Relaxed structures: MnFe2Al

Biaxial strain was applied to MnFe2Al in the (11-20) plane. Positive strain is tensile. Indices refer to the conventional cell of the ordered crystal (R-3m). On the cubic axes of the simpler crystal in which Al and Mn aren't told apart, (11-20) is of the type {110}. The atoms and the rest of the lattice relaxed, so that the only stress is the imposed one.

MnFe2Al (R-3m), -2% biaxial strain in the (11-20) plane, spin-polarized, relaxed in LDA (VASP):
{"group": "C2/m", "cell": {"a": 6.638, "b": 3.973, "c": 3.836, "beta": 125.09}, "sites": [["Al", "2a", 0, 0, 0], ["Fe", "4i", 0.2488, 0.5, 0.2492], ["Mn", "2d", 0, 0.5, 0.5]]}

MnFe2Al (R-3m), -1% biaxial strain in the (11-20) plane, spin-polarized, relaxed in LDA (VASP):
{"group": "C2/m", "cell": {"a": 6.706, "b": 3.948, "c": 3.875, "beta": 125.09}, "sites": [["Al", "2a", 0, 0, 0], ["Fe", "4i", 0.2493, 0.5, 0.2497], ["Mn", "2d", 0, 0.5, 0.5]]}

MnFe2Al (R-3m), +1% biaxial strain in the (11-20) plane, spin-polarized, relaxed in LDA (VASP):
{"group": "C2/m", "cell": {"a": 6.841, "b": 3.901, "c": 3.953, "beta": 125.09}, "sites": [["Al", "2a", 0, 0, 0], ["Fe", "4i", 0.2496, 0, 0.7493], ["Mn", "2d", 0, 0.5, 0.5]]}

MnFe2Al (R-3m), +2% biaxial strain in the (11-20) plane, spin-polarized, relaxed in LDA (VASP):
{"group": "C2/m", "cell": {"a": 6.909, "b": 3.877, "c": 3.992, "beta": 125.09}, "sites": [["Al", "2a", 0, 0, 0], ["Fe", "4i", 0.249, 0, 0.7487], ["Mn", "2d", 0, 0.5, 0.5]]}

MnFe2Al (R-3m), +2% biaxial strain in the (11-20) plane, other dimensions held, spin-polarized, relaxed in LDA (VASP):
{"group": "C2/m", "cell": {"a": 6.909, "b": 3.924, "c": 3.992, "beta": 125.09}, "sites": [["Al", "2a", 0, 0, 0], ["Fe", "4i", 0.2495, 0, 0.7491], ["Mn", "2d", 0, 0.5, 0.5]]}
